Relaxed structures: MgRuIrSn

In MgRuIrSn, a fraction x of the Mg atoms was replaced by In. Every composition used one cell of 12 atoms with 3 of these sites, and the atoms and the lattice relaxed.

MgRuIrSn (Imm2), relaxed in r2SCAN:
{"group": "Imm2", "cell": {"a": 4.446, "b": 4.446, "c": 6.288}, "sites": [["Ir", "2b", 0, 0.5, 0.2499], ["Mg", "2a", 0, 0, 0], ["Ru", "2b", 0, 0.5, 0.7501], ["Sn", "2a", 0, 0, 0.5]]}

MgRuIrSn (Imm2), relaxed in PBEsol:
{"group": "Imm2", "cell": {"a": 4.433, "b": 4.433, "c": 6.266}, "sites": [["Ir", "2b", 0, 0.5, 0.2499], ["Mg", "2a", 0, 0, 0], ["Ru", "2b", 0, 0.5, 0.7501], ["Sn", "2a", 0, 0, 0.4999]]}

MgRuIrSn (Imm2), relaxed in r2SCAN+SOC:
{"group": "Imm2", "cell": {"a": 4.446, "b": 4.446, "c": 6.289}, "sites": [["Ir", "2b", 0, 0.5, 0.2499], ["Mg", "2a", 0, 0, 0], ["Ru", "2b", 0, 0.5, 0.7501], ["Sn", "2a", 0, 0, 0.5]]}

MgRuIrSn (started in Imm2), relaxed in HSE06:
{"group": "I-4m2", "cell": {"a": 4.43, "c": 6.269}, "sites": [["Ir", "2d", 0, 0.5, 0.75], ["Mg", "2a", 0, 0, 0], ["Ru", "2c", 0, 0.5, 0.25], ["Sn", "2b", 0, 0, 0.5]]}

MgRuIrSn (Imm2), relaxed in HISS:
{"group": "Imm2", "cell": {"a": 4.411, "b": 4.413, "c": 6.242}, "sites": [["Ir", "2b", 0, 0.5, 0.75], ["Mg", "2a", 0, 0, 0], ["Ru", "2b", 0, 0.5, 0.25], ["Sn", "2a", 0, 0, 0.5]]}

Mg2InRu3Ir3Sn3 (Imm2), relaxed in PBEsol:
{"group": "Imm2", "cell": {"a": 4.462, "b": 13.396, "c": 6.313}, "sites": [["In", "2a", 0, 0, 0], ["Ir", "2b", 0, 0.5, 0.7496], ["Ir", "4d", 0, 0.1662, 0.7506], ["Mg", "4d", 0, 0.3341, 0], ["Ru", "2b", 0, 0.5, 0.2536], ["Ru", "4d", 0, 0.1655, 0.248], ["Sn", "2a", 0, 0, 0.5], ["Sn", "4d", 0, 0.3289, 0.4998]]}

Mg2InRu3Ir3Sn3 (Imm2), relaxed in r2SCAN+SOC:
{"group": "Imm2", "cell": {"a": 4.477, "b": 13.44, "c": 6.335}, "sites": [["In", "2a", 0, 0, 0], ["Ir", "2b", 0, 0.5, 0.7497], ["Ir", "4d", 0, 0.1663, 0.7506], ["Mg", "4d", 0, 0.3341, 0], ["Ru", "2b", 0, 0.5, 0.253], ["Ru", "4d", 0, 0.1657, 0.2482], ["Sn", "2a", 0, 0, 0.5], ["Sn", "4d", 0, 0.3288, 0.4998]]}

Mg2InRu3Ir3Sn3 (Imm2), relaxed in HSE06:
{"group": "Imm2", "cell": {"a": 4.461, "b": 13.388, "c": 6.313}, "sites": [["In", "2a", 0, 0, 0], ["Ir", "2b", 0, 0.5, 0.2504], ["Ir", "4d", 0, 0.1663, 0.2493], ["Mg", "4d", 0, 0.334, 0.9999], ["Ru", "2b", 0, 0.5, 0.7479], ["Ru", "4d", 0, 0.1659, 0.7514], ["Sn", "2a", 0, 0, 0.5], ["Sn", "4d", 0, 0.3287, 0.5001]]}

Mg2InRu3Ir3Sn3 (Imm2), relaxed in HISS:
{"group": "Imm2", "cell": {"a": 4.441, "b": 13.328, "c": 6.286}, "sites": [["In", "2a", 0, 0, 0], ["Ir", "2b", 0, 0.5, 0.7491], ["Ir", "4d", 0, 0.1662, 0.7509], ["Mg", "4d", 0, 0.334, 0.0001], ["Ru", "2b", 0, 0.5, 0.2516], ["Ru", "4d", 0, 0.166, 0.2488], ["Sn", "2a", 0, 0, 0.5], ["Sn", "4d", 0, 0.3287, 0.4999]]}

MgIn2Ru3Ir3Sn3 (Imm2), relaxed in PBEsol:
{"group": "Imm2", "cell": {"a": 4.494, "b": 13.49, "c": 6.364}, "sites": [["In", "4d", 0, 0.3324, 0.9999], ["Ir", "2b", 0, 0.5, 0.7512], ["Ir", "4d", 0, 0.1668, 0.7499], ["Mg", "2a", 0, 0, 0.0002], ["Ru", "2b", 0, 0.5, 0.2457], ["Ru", "4d", 0, 0.1679, 0.2519], ["Sn", "2a", 0, 0, 0.4999], ["Sn", "4d", 0, 0.338, 0.4999]]}

MgIn2Ru3Ir3Sn3 (Imm2), relaxed in r2SCAN+SOC:
{"group": "Imm2", "cell": {"a": 4.508, "b": 13.538, "c": 6.386}, "sites": [["In", "4d", 0, 0.3324, 0.9999], ["Ir", "2b", 0, 0.5, 0.7513], ["Ir", "4d", 0, 0.1668, 0.7499], ["Mg", "2a", 0, 0, 0.0002], ["Ru", "2b", 0, 0.5, 0.246], ["Ru", "4d", 0, 0.1677, 0.2517], ["Sn", "2a", 0, 0, 0.4998], ["Sn", "4d", 0, 0.3382, 0.4999]]}

MgIn2Ru3Ir3Sn3 (Imm2), relaxed in HSE06:
{"group": "Imm2", "cell": {"a": 4.49, "b": 13.485, "c": 6.362}, "sites": [["In", "4d", 0, 0.3324, 0.9999], ["Ir", "2b", 0, 0.5, 0.7515], ["Ir", "4d", 0, 0.1667, 0.7497], ["Mg", "2a", 0, 0, 0.0002], ["Ru", "2b", 0, 0.5, 0.247], ["Ru", "4d", 0, 0.1673, 0.2512], ["Sn", "2a", 0, 0, 0.4999], ["Sn", "4d", 0, 0.3381, 0.4999]]}

InRuIrSn (Imm2), relaxed in r2SCAN:
{"group": "Imm2", "cell": {"a": 4.547, "b": 4.551, "c": 6.431}, "sites": [["In", "2a", 0, 0, 0], ["Ir", "2b", 0, 0.5, 0.25], ["Ru", "2b", 0, 0.5, 0.7499], ["Sn", "2a", 0, 0, 0.5]]}

InRuIrSn (Imm2), relaxed in PBEsol:
{"group": "Imm2", "cell": {"a": 4.531, "b": 4.533, "c": 6.409}, "sites": [["In", "2a", 0, 0, 0], ["Ir", "2b", 0, 0.5, 0.75], ["Ru", "2b", 0, 0.5, 0.2501], ["Sn", "2a", 0, 0, 0.5]]}

InRuIrSn (Imm2), relaxed in r2SCAN+SOC:
{"group": "Imm2", "cell": {"a": 4.548, "b": 4.552, "c": 6.431}, "sites": [["In", "2a", 0, 0, 0], ["Ir", "2b", 0, 0.5, 0.25], ["Ru", "2b", 0, 0.5, 0.7499], ["Sn", "2a", 0, 0, 0.5]]}

InRuIrSn (Imm2), relaxed in HSE06:
{"group": "Imm2", "cell": {"a": 4.529, "b": 4.537, "c": 6.412}, "sites": [["In", "2a", 0, 0, 0], ["Ir", "2b", 0, 0.5, 0.25], ["Ru", "2b", 0, 0.5, 0.75], ["Sn", "2a", 0, 0, 0.5]]}

InRuIrSn (Imm2), relaxed in HISS:
{"group": "Imm2", "cell": {"a": 4.507, "b": 4.513, "c": 6.383}, "sites": [["In", "2a", 0, 0, 0], ["Ir", "2b", 0, 0.5, 0.75], ["Ru", "2b", 0, 0.5, 0.25], ["Sn", "2a", 0, 0, 0.5]]}
